Relaxed structures: Nb2Mo

Films of Nb2Mo with (001) faces were cut to different thicknesses. Each has the bulk's composition, and bare surfaces. The in-plane lattice was held at the bulk's, and all atoms relaxed.

Nb2Mo (I4/mmm), relaxed in r2SCAN (VASP):
{"group": "I4/mmm", "cell": {"a": 3.233, "c": 9.823}, "sites": [["Mo", "2a", 0, 0, 0], ["Nb", "4e", 0, 0, 0.3395]]}

The (001) surface of Nb2Mo (I4/mmm), 4.9 Å film, relaxed in r2SCAN (VASP):
3
Lattice="3.233 0 0 0 3.233 0 0 0 16.137" pbc="T T F"
Nb 0 0 6.645
Mo 1.617 1.617 8.068
Nb 0 0 9.492

The (001) surface of Nb2Mo (I4/mmm), 4.9 Å film, relaxed in PBEsol (VASP):
3
Lattice="3.2082 0 0 0 3.2082 0 0 0 16.137" pbc="T T F"
Nb 0 0 6.644
Mo 1.604 1.604 8.068
Nb 0 0 9.493

The (001) surface of Nb2Mo (I4/mmm), 9.7 Å film, relaxed in r2SCAN (VASP):
6
Lattice="3.233 0 0 0 3.233 0 0 0 20.9919" pbc="T T F"
Nb 0 0 6.527
Mo 1.617 1.617 7.988
Nb 0 0 9.553
Nb 1.617 1.617 11.439
Mo 0 0 13.004
Nb 1.617 1.617 14.465

The (001) surface of Nb2Mo (I4/mmm), 9.7 Å film, relaxed in PBEsol (VASP):
6
Lattice="3.2082 0 0 0 3.2082 0 0 0 20.9919" pbc="T T F"
Nb 0 0 6.554
Mo 1.604 1.604 8.017
Nb 0 0 9.569
Nb 1.604 1.604 11.423
Mo 0 0 12.975
Nb 1.604 1.604 14.437

The (001) surface of Nb2Mo (I4/mmm), 14.6 Å film, relaxed in r2SCAN (VASP):
9
Lattice="3.233 0 0 0 3.233 0 0 0 25.8469" pbc="T T F"
Nb 0 0 6.502
Mo 1.617 1.617 7.95
Nb 0 0 9.556
Nb 1.617 1.617 11.354
Mo 0 0 12.923
Nb 1.617 1.617 14.493
Nb 0 0 16.291
Mo 1.617 1.617 17.897
Nb 0 0 19.345

The (001) surface of Nb2Mo (I4/mmm), 14.6 Å film, relaxed in PBEsol (VASP):
9
Lattice="3.2082 0 0 0 3.2082 0 0 0 25.8469" pbc="T T F"
Nb 0 0 6.557
Mo 1.604 1.604 8.008
Nb 0 0 9.599
Nb 1.604 1.604 11.363
Mo 0 0 12.923
Nb 1.604 1.604 14.484
Nb 0 0 16.248
Mo 1.604 1.604 17.839
Nb 0 0 19.29

The (001) surface of Nb2Mo (I4/mmm), 19.4 Å film, relaxed in r2SCAN (VASP):
12
Lattice="3.233 0 0 0 3.233 0 0 0 30.7019" pbc="T T F"
Nb 0 0 6.451
Mo 1.617 1.617 7.899
Nb 0 0 9.512
Nb 1.617 1.617 11.31
Mo 0 0 12.87
Nb 1.617 1.617 14.462
Nb 0 0 16.24
Mo 1.617 1.617 17.832
Nb 0 0 19.392
Nb 1.617 1.617 21.19
Mo 0 0 22.803
Nb 1.617 1.617 24.251

The (001) surface of Nb2Mo (I4/mmm), 19.4 Å film, relaxed in PBEsol (VASP):
12
Lattice="3.2082 0 0 0 3.2082 0 0 0 30.7019" pbc="T T F"
Nb 0 0 6.554
Mo 1.604 1.604 8.002
Nb 0 0 9.598
Nb 1.604 1.604 11.358
Mo 0 0 12.906
Nb 1.604 1.604 14.486
Nb 0 0 16.216
Mo 1.604 1.604 17.796
Nb 0 0 19.344
Nb 1.604 1.604 21.103
Mo 0 0 22.7
Nb 1.604 1.604 24.148
